Trigonal ReNa2Cl6 from first principles

This crystal was built from ReAg2Cl6 (R-3) by replacing Ag by Na.

Method
Structure relaxed by rVV10 in our DFT code. Also run on that structure: the hybrid HSE06@PBE (GPAW).

Computing times, on virtual CPUs of a shared Intel Xeon (Granite Rapids) server
Method | k-points | One run
rVV10 (our DFT code) | 5×5×5 | 2.5 min on 1 CPU
HSE06@PBE (GPAW) | 3×3×3 | not given
One run is the wall time to compute the 9-atom cell from scratch, at fixed geometry with those k-points, plus any analysis of its bands, orbitals and charges, which differs between methods.

The HSE06@PBE k-mesh misses a band edge, which was reached by a step of 0.14 eV along the rVV10 bands. Spin-orbit coupling is left out of the properties listed below, though the crystal holds Re. Bulk ReNa2Cl6 was computed with parallel spins. At its relaxed geometry under rVV10, the lower of two antiparallel starts ends about 15 meV per magnetic atom lower, so the moment, gap and stability given are not the ground state's. The geometry comes from the rVV10 functional, which tends to make lattice constants too large, by up to about 3%.

Properties
Method | Band gap (eV) | Formation energy (eV/atom) | Spin moment per atom (μB) | Volume per atom (Å³)
rVV10 | 0.95 | −1.352 | 0.33 | 24.22
HSE06@PBE | 2.71 | n/a | 0.33 | n/a

In rVV10 the valence edge is mainly Re d and Cl p; the conduction edge is mainly Re d.

Stability
At 0 K, rVV10 finds no imaginary vibration at the zone centre.

Structure
The crystal is trigonal (R-3). Its primitive cell in JSON:
{"lattice_angstrom": [[3.347, -1.9324, -5.6166], [-3.347, -1.9324, -5.6166], [0.0, 3.8648, -5.6166]], "species": ["Cl", "Cl", "Cl", "Cl", "Cl", "Cl", "Na", "Na", "Re"], "fractional": [[0.1624, 0.7359, 0.3555], [0.7359, 0.3555, 0.1624], [0.3555, 0.1624, 0.7359], [0.6445, 0.8376, 0.2641], [0.2641, 0.6445, 0.8376], [0.8376, 0.2641, 0.6445], [0.7191, 0.7191, 0.7191], [0.2809, 0.2809, 0.2809], [0.5, 0.5, 0.5]]}